Relaxed structures: Sc2In3Al3N8

One point defect at a time was put into Sc2In3Al3N8: In-on-Al antisite (site 3 of 3); In vacancy (site 3 of 3). The perfect cell has 32 atoms. Its lattice was held, and the atoms relaxed.

Sc2In3Al3N8 (Cm), relaxed in PBE (Quantum ESPRESSO):
{"group": "Cm", "cell": {"a": 12.398, "b": 3.373, "c": 11.73, "beta": 118.58}, "sites": [["Al", "2a", 0.259, 0.5, 0.7171], ["Al", "2a", 0.4941, 0, 0.919], ["Al", "2a", 0.4986, 0.5, 0.1591], ["In", "2a", 0.0083, 0, 0.6781], ["In", "2a", 0.2439, 0.5, 0.1992], ["In", "2a", 0.2468, 0, 0.4634], ["N", "2a", 0.1707, 0.5, 0.9905], ["N", "2a", 0.1737, 0, 0.2553], ["N", "2a", 0.1905, 0.5, 0.5338], ["N", "2a", 0.2097, 0, 0.7632], ["N", "2a", 0.437, 0.5, 0.8191], ["N", "2a", 0.4425, 0, 0.5495], ["N", "2a", 0.445, 0.5, 0.2879], ["N", "2a", 0.4489, 0, 0.0568], ["Sc", "2a", 0.0009, 0.5, 0.411], ["Sc", "2a", 0.2504, 0, 0.9569]]}

A neutral In-on-Al antisite (site 3 of 3) in Sc2In3Al3N8 (Cm), 32-atom cell, relaxed in PBE (Quantum ESPRESSO):
32
Lattice="-6.1991 1.6867 0.0039 0 6.747 0 -0.5934 -1.6867 -10.3005" pbc="T T T"
N -2.731 -0.008 -10.191
N -2.766 3.381 -10.212
Sc -3.907 1.666 -9.829
Sc -3.926 5.08 -9.816
Al -0.97 -0.036 -9.424
Al -0.993 3.407 -9.427
N -0.813 1.687 -8.455
N -0.859 5.059 -8.382
N -4.522 1.68 -7.854
N -4.529 5.068 -7.837
Al -5.385 3.37 -7.386
Al -5.405 6.751 -7.375
In -2.491 1.679 -7.016
In -2.522 5.071 -6.954
N -2.388 0.027 -5.674
N -2.403 3.351 -5.712
N -5.558 3.367 -5.505
N -5.588 6.755 -5.499
In -0.46 0.011 -4.764
In -0.468 3.365 -4.829
Sc -3.87 3.35 -4.271
Sc -3.903 6.775 -4.282
N -3.776 5.072 -3.13
N -3.938 1.679 -2.963
N -0.891 3.352 -2.734
N -0.711 0.019 -2.626
In -1.898 5.089 -2.062
In -1.966 1.654 -2.049
Al -5.294 1.689 -1.62
In -5.277 5.052 -1.602
N -5.213 3.215 -0.461
N -5.234 6.9 -0.466
